Relaxed structures: Ge2Si

One point defect at a time was put into Ge2Si: Si vacancy (site 1 of 2); Ge vacancy (site 4 of 4); Li interstitial. The perfect cell has 24 atoms. Its lattice was held, and the atoms relaxed.

Ge2Si (P21), relaxed in r2SCAN (VASP):
{"group": "P2_1", "cell": {"a": 5.841, "b": 7.009, "c": 5.853, "beta": 90.24}, "sites": [["Ge", "2a", 0.1261, 0.5041, 0.6745], ["Ge", "2a", 0.1679, 0.2597, 0.3661], ["Ge", "2a", 0.3726, 0.7384, 0.1626], ["Ge", "2a", 0.4126, 0.7543, 0.5848], ["Si", "2a", 0.0751, 0.5023, 0.0845], ["Si", "2a", 0.329, 0.9911, 0.875]]}

Ge2Si (P21), relaxed in PBEsol (GPAW):
{"group": "P2_1", "cell": {"a": 5.829, "b": 6.896, "c": 5.838, "beta": 90.29}, "sites": [["Ge", "2a", 0.131, 0.4907, 0.1769], ["Ge", "2a", 0.1701, 0.2466, 0.8614], ["Ge", "2a", 0.3697, 0.7506, 0.665], ["Ge", "2a", 0.408, 0.7551, 0.0892], ["Si", "2a", 0.0783, 0.503, 0.5886], ["Si", "2a", 0.3266, 0.0041, 0.3732]]}

A neutral Si vacancy (site 1 of 2) in Ge2Si (P21), 24-atom cell, relaxed in r2SCAN (VASP):
23
Lattice="-5.8406 0 -5.8291 5.8654 0 -5.8538 -0.0124 -7.0085 5.8415" pbc="T T T"
Ge 1.06 -2.083 -8.891
Ge -2.142 -1.844 -6.856
Ge 1.876 -3.385 -6.693
Si -0.546 -3.546 -6.255
Ge -1.934 -0.041 -5.181
Si -0.693 -3.415 -3.891
Ge 0.982 -1.623 -3.595
Ge 3.458 -1.722 -3.483
Ge -2.372 -1.734 -3.427
Ge 2.333 -5.312 -2.58
Ge -3.405 -5.188 -2.501
Ge -0.964 -5.151 -2.161
Ge 4.827 -5.195 -2.198
Si 0.683 -6.953 -1.876
Ge -2.035 -1.691 -0.944
Ge 1.893 -3.564 -0.809
Si -0.481 -3.487 -0.437
Si 0.482 -6.994 0.495
Ge -3.973 -5.605 0.635
Ge 4.207 -6.935 0.782
Ge 2.207 -5.362 0.885
Si -0.797 -3.473 1.914
Si 0.786 -6.788 4.029

A neutral Si vacancy (site 1 of 2) in Ge2Si (P21), 24-atom cell, relaxed in PBEsol (GPAW):
23
Lattice="-5.8231 0 -5.8139 5.8529 0 -5.8438 -0.0149 -6.8963 5.8289" pbc="T T T"
Si 0.702 -0.038 -7.678
Ge -2.079 -1.707 -6.863
Ge 1.904 -3.269 -6.605
Si -0.551 -3.5 -6.263
Ge 1.743 -5.499 -5.172
Si -0.704 -3.444 -3.901
Ge 0.995 -1.67 -3.601
Ge -2.357 -1.706 -3.478
Ge 3.494 -1.661 -3.53
Ge -4.769 -2.167 -3.03
Ge 2.299 -5.237 -2.562
Ge -3.445 -5.135 -2.451
Ge 4.797 -5.201 -2.194
Ge -0.978 -5.147 -2.131
Ge -1.983 -1.556 -0.982
Ge 1.897 -3.416 -0.85
Si -0.487 -3.42 -0.464
Si 0.498 -6.875 0.521
Ge -1.946 -6.8 0.679
Ge 4.286 -6.687 0.778
Ge 2.208 -5.193 0.886
Si -0.815 -3.496 1.884
Si 0.755 -6.811 4.08

A neutral Ge vacancy (site 4 of 4) in Ge2Si (P21), 24-atom cell, relaxed in r2SCAN (VASP):
23
Lattice="-5.8406 0 -5.8291 5.8654 0 -5.8538 -0.0124 -7.0085 5.8415" pbc="T T T"
Ge 1.769 -3.209 -7.181
Ge -2.098 -1.83 -6.747
Si -0.445 -3.581 -6.292
Si 0.391 -0.08 -5.398
Si 0.624 -6.794 -5.265
Ge 4.028 -0.107 -5.1
Si -0.679 -3.461 -3.936
Ge 0.966 -1.686 -3.667
Ge -4.87 -1.747 -3.591
Ge -2.311 -1.704 -3.502
Ge 3.418 -1.829 -3.401
Ge -3.405 -5.338 -2.405
Ge -0.941 -5.181 -2.216
Ge 4.953 -5.227 -2.228
Ge 2.517 -5.445 -1.973
Si 0.662 -7.002 -1.923
Ge -2.06 -1.806 -1.02
Ge 1.889 -3.494 -0.638
Si -0.517 -3.574 -0.446
Ge -2.08 -6.833 0.67
Ge 2.123 -5.466 0.946
Si -0.808 -3.491 1.897
Si 0.739 -6.987 4

A neutral Ge vacancy (site 4 of 4) in Ge2Si (P21), 24-atom cell, relaxed in PBEsol (GPAW):
23
Lattice="-5.8231 0 -5.8139 5.8529 0 -5.8438 -0.0149 -6.8963 5.8289" pbc="T T T"
Si 0.672 -0.11 -7.726
Ge 1.775 -3.101 -7.142
Ge -2.055 -1.7 -6.729
Si -0.462 -3.532 -6.294
Si 0.374 -0.079 -5.355
Si 0.676 -6.612 -5.213
Ge 4.04 -0.004 -5.06
Si -0.708 -3.476 -3.939
Ge -4.852 -1.779 -3.664
Ge 0.975 -1.735 -3.661
Ge -2.299 -1.658 -3.532
Ge 3.443 -1.793 -3.411
Ge -3.429 -5.267 -2.369
Ge -0.955 -5.19 -2.211
Ge 4.944 -5.228 -2.225
Ge 2.489 -5.394 -1.971
Si 0.762 -0.083 -1.793
Ge -2.011 -1.689 -1.031
Ge 1.884 -3.363 -0.675
Si -0.527 -3.529 -0.478
Ge -2.099 -6.572 0.707
Ge 2.081 -5.299 0.956
Si -0.808 -3.512 1.868

A neutral Li interstitial in Ge2Si (P21), 24-atom cell, relaxed in r2SCAN (VASP):
25
Lattice="-5.8406 0 -5.8291 5.8654 0 -5.8538 -0.0124 -7.0085 5.8415" pbc="T T T"
Ge -2.107 -1.87 -6.811
Ge 1.971 -3.639 -6.593
Si -0.456 -3.58 -6.271
Li 2.11 -1.302 -6.119
Si -5.298 -0.018 -5.287
Ge -2.003 -0.087 -5.073
Ge 2.14 -5.312 -4.807
Si -0.74 -3.466 -3.928
Ge 0.934 -1.674 -3.699
Ge -4.935 -1.687 -3.545
Ge -2.471 -1.846 -3.399
Ge 3.407 -1.801 -3.438
Ge 2.42 -5.304 -2.37
Ge -3.455 -5.445 -2.324
Ge 4.881 -5.187 -2.178
Ge -0.994 -5.143 -2.15
Si 0.658 -6.894 -1.881
Si 0.544 -0.078 -1.854
Ge -1.453 -1.48 -1.178
Ge 1.924 -3.559 -0.697
Si -0.467 -3.523 -0.409
Si 0.351 -6.871 0.54
Ge 4.018 -6.981 0.844
Ge 2.151 -5.31 1.051
Si -0.763 -3.448 1.944

A neutral Li interstitial in Ge2Si (P21), 24-atom cell, relaxed in PBEsol (GPAW):
25
Lattice="-5.8231 0 -5.8139 5.8529 0 -5.8438 -0.0149 -6.8963 5.8289" pbc="T T T"
Si 0.653 -0.017 -7.675
Ge -2.05 -1.744 -6.832
Ge 2.013 -3.463 -6.655
Si -0.429 -3.496 -6.312
Li 2.14 -1.153 -5.925
Si -5.219 -0.042 -5.271
Ge -2.048 -0.008 -5.038
Ge 2.092 -5.099 -4.775
Si -0.728 -3.498 -3.968
Ge 0.908 -1.685 -3.692
Ge -4.922 -1.769 -3.553
Ge 3.411 -1.765 -3.471
Ge -2.45 -1.855 -3.428
Ge -3.445 -5.373 -2.314
Ge 2.383 -5.268 -2.324
Ge -0.98 -5.159 -2.172
Ge 4.853 -5.182 -2.154
Si 0.594 -0.122 -1.835
Ge -1.526 -1.502 -1.153
Ge 1.92 -3.41 -0.744
Si -0.473 -3.537 -0.422
Si 0.306 -6.691 0.58
Ge 4.07 -6.767 0.865
Ge 2.143 -5.136 1.04
Si -0.806 -3.498 1.917
